Relaxed structures: CuTa2O6

A uniaxial stress strained CuTa2O6 along [110]. Positive strain is tensile. The atoms and the rest of the lattice relaxed, so that the only stress is the imposed one.

CuTa2O6 (P42/mnm), -1.5% uniaxial strain along [110], spin-polarized, relaxed in r2SCAN (VASP):
{"group": "Cmmm", "cell": {"a": 6.65, "b": 6.78, "c": 9.138}, "sites": [["Cu", "2a", 0, 0, 0], ["Cu", "2c", 0, 0.5, 0.5], ["O", "4g", 0.1944, 0.5, 0], ["O", "4j", 0, 0.1858, 0.5], ["O", "8n", 0, 0.2075, 0.1804], ["O", "8o", 0.1997, 0.5, 0.3298], ["Ta", "4k", 0, 0, 0.3331], ["Ta", "4l", 0, 0.5, 0.1699]]}

CuTa2O6 (P42/mnm), -1.5% uniaxial strain along [110], spin-polarized, relaxed in PBEsol (VASP):
{"group": "Cmmm", "cell": {"a": 6.61, "b": 6.716, "c": 9.13}, "sites": [["Cu", "2a", 0, 0, 0], ["Cu", "2c", 0, 0.5, 0.5], ["O", "4g", 0.1929, 0.5, 0], ["O", "4j", 0, 0.1895, 0.5], ["O", "8n", 0, 0.2042, 0.1761], ["O", "8o", 0.2006, 0.5, 0.328], ["Ta", "4k", 0, 0, 0.3325], ["Ta", "4l", 0, 0.5, 0.1677]]}

CuTa2O6 (P42/mnm), -3% uniaxial strain along [110], spin-polarized, relaxed in r2SCAN (VASP):
{"group": "Cmmm", "cell": {"a": 6.549, "b": 6.773, "c": 9.195}, "sites": [["Cu", "2a", 0, 0, 0], ["Cu", "2c", 0, 0.5, 0.5], ["O", "4g", 0.1964, 0.5, 0], ["O", "4j", 0, 0.1857, 0.5], ["O", "8n", 0, 0.2076, 0.1808], ["O", "8o", 0.198, 0.5, 0.3305], ["Ta", "4k", 0, 0, 0.3341], ["Ta", "4l", 0, 0.5, 0.1693]]}

CuTa2O6 (P42/mnm), -3% uniaxial strain along [110], spin-polarized, relaxed in PBEsol (VASP):
{"group": "Cmmm", "cell": {"a": 6.509, "b": 6.731, "c": 9.19}, "sites": [["Cu", "2a", 0, 0, 0], ["Cu", "2c", 0, 0.5, 0.5], ["O", "4g", 0.1961, 0.5, 0], ["O", "4j", 0, 0.1885, 0.5], ["O", "8n", 0, 0.2062, 0.1794], ["O", "8o", 0.1979, 0.5, 0.3303], ["Ta", "4k", 0, 0, 0.3338], ["Ta", "4l", 0, 0.5, 0.1676]]}

CuTa2O6 (P42/mnm), -4.5% uniaxial strain along [110], spin-polarized, relaxed in r2SCAN (VASP):
{"group": "Cmmm", "cell": {"a": 6.448, "b": 6.762, "c": 9.264}, "sites": [["Cu", "2a", 0, 0, 0], ["Cu", "2c", 0, 0.5, 0.5], ["O", "4g", 0.1979, 0.5, 0], ["O", "4j", 0, 0.1858, 0.5], ["O", "8n", 0, 0.2075, 0.1813], ["O", "8o", 0.1963, 0.5, 0.331], ["Ta", "4k", 0, 0, 0.3351], ["Ta", "4l", 0, 0.5, 0.1686]]}

CuTa2O6 (P42/mnm), -4.5% uniaxial strain along [110], other dimensions held, spin-polarized, relaxed in r2SCAN (VASP):
{"group": "Cmmm", "cell": {"a": 6.448, "b": 6.752, "c": 9.036}, "sites": [["Cu", "2a", 0, 0, 0], ["Cu", "2c", 0, 0.5, 0.5], ["O", "4g", 0.1996, 0.5, 0], ["O", "4j", 0, 0.1873, 0.5], ["O", "8n", 0, 0.208, 0.1787], ["O", "8o", 0.1972, 0.5, 0.3328], ["Ta", "4k", 0, 0, 0.3334], ["Ta", "4l", 0, 0.5, 0.1691]]}

CuTa2O6 (P42/mnm), -4.5% uniaxial strain along [110], other dimensions held, spin-polarized, relaxed in PBEsol (VASP):
{"group": "Cmmm", "cell": {"a": 6.408, "b": 6.71, "c": 9.073}, "sites": [["Cu", "2a", 0, 0, 0], ["Cu", "2c", 0, 0.5, 0.5], ["O", "4g", 0.1992, 0.5, 0], ["O", "4j", 0, 0.1896, 0.5], ["O", "8n", 0, 0.2069, 0.1784], ["O", "8o", 0.1962, 0.5, 0.3334], ["Ta", "4k", 0, 0, 0.3337], ["Ta", "4l", 0, 0.5, 0.1674]]}
